Sc4GeTe3 (Cmmm)

This crystal was built from Sc4GeTe3 (Cmmm) by rearranging the Ge and Te atoms into a pattern of space group Immm.

We optimised the atoms and lattice with plane-wave r2SCAN in VASP, keeping the symmetry. We then ran r2SCAN-L (VASP) on the result. For comparison we relaxed it with PBEsol (VASP) and the machine-learned potential MACE-MPA-0.

Computing times, on virtual CPUs of a shared Intel Xeon server
Method | k-points | One run
r2SCAN (VASP) | 5×5×5 | 3 min on 16 CPUs
PBEsol (VASP) | 5×5×5 | 3.1 min on 8 CPUs
r2SCAN-L (VASP) | 5×5×5 | 21 min on 8 CPUs
MACE-MPA-0 | n/a | under 1 s on 1 CPU
One run is the wall time to compute the 16-atom cell from scratch, at fixed geometry with those k-points, plus any analysis of its bands, orbitals and charges, which differs between methods.

r2SCAN-L is an orbital-free form of r2SCAN, which takes the density's Laplacian in place of the kinetic energy density. The density of states is a broadened average over interpolated bands, and can be 20% or more from the value at the Fermi level itself. The k-mesh alone can make changes of about 3% in the density of states, so its trend here is hardly resolved.

{"space_group": "Cmmm (No. 65)", "abc_angstrom": [8.28, 11.641, 4.08], "angles": [90, 90, 90], "sites": [["Sc", "4h", 0.2796, 0, 0.5], ["Sc", "4i", 0, 0.2692, 0], ["Ge", "2b", 0, 0.5, 0], ["Te", "2a", 0, 0, 0], ["Te", "4f", 0.25, 0.25, 0.5]]}

Property | Method and value
Formation energy (eV/atom) | r2SCAN gives −1.280, PBEsol gives −1.150, MACE-MPA-0 gives −1.123
Volume per atom (Å³) | r2SCAN gives 24.58, PBEsol gives 23.56, MACE-MPA-0 gives 24.72
Bulk modulus (GPa) | MACE-MPA-0 gives 61
Density of states within 0.4 eV of E_F (states/eV per atom) | r2SCAN gives 0.49, PBEsol gives 0.48, r2SCAN-L gives 0.53

It has no band gap in r2SCAN, and the states at the Fermi level are mainly Sc d. PBEsol in the program GPAW has no result, as it didn't converge within the allowed steps.

At 0 K, MACE-MPA-0 finds no imaginary vibration at the zone centre.